Crystal record: Zr2PtPdSi2 (Pmn21)

This crystal was modelled from Hf2PtPdSi2 (Pmn21; itself made from HfPdSi by substitution) by replacing Hf by Zr.

How was it computed?
VASP relaxed the cell in PBEsol, with PBE PAW potentials (Si, Zr_sv, Pd, Pt), a 450 eV cutoff, Gaussian smearing of 0.1 eV. A copy was also relaxed with the machine-learned potential PET-OMat-S.

Computing times, on virtual CPUs of a shared server
Method | k-points | One run
PBEsol (VASP) | 8×5×4 | 3.1 min on 2 CPUs
PET-OMat-S | n/a | under 1 s on 1 CPU
One run is the wall time to compute the 12-atom cell from scratch, at fixed geometry with those k-points, plus any analysis of its bands, orbitals and charges, which differs between methods.

What does the calculation predict?
Method | Formation energy (eV/atom) | Volume per atom (Å³) | Bulk modulus (GPa)
PBEsol | −1.170 | 16.07 | n/a
PET-OMat-S | −1.090 | 16.57 | 169

It has no band gap in PBEsol.

What is known of its stability?
At 0 K, PET-OMat-S finds no imaginary vibration in a supercell of 48 atoms.

Where are the atoms?
data_Zr2PtPdSi2
_symmetry_space_group_name_H-M 'Pmn21'
_symmetry_Int_Tables_number 31
_cell_length_a 3.882
_cell_length_b 6.578
_cell_length_c 7.551
_cell_angle_alpha 90
_cell_angle_beta 90
_cell_angle_gamma 90
loop_
_atom_site_label
_atom_site_fract_x
_atom_site_fract_y
_atom_site_fract_z
Si1 0 0.5118 0.3776
Si2 0 0.014 0.1231
Pd1 0 0.8931 0.4375
Zr1 0 0.7759 0.8208
Zr2 0 0.2751 0.679
Pt1 0 0.3952 0.062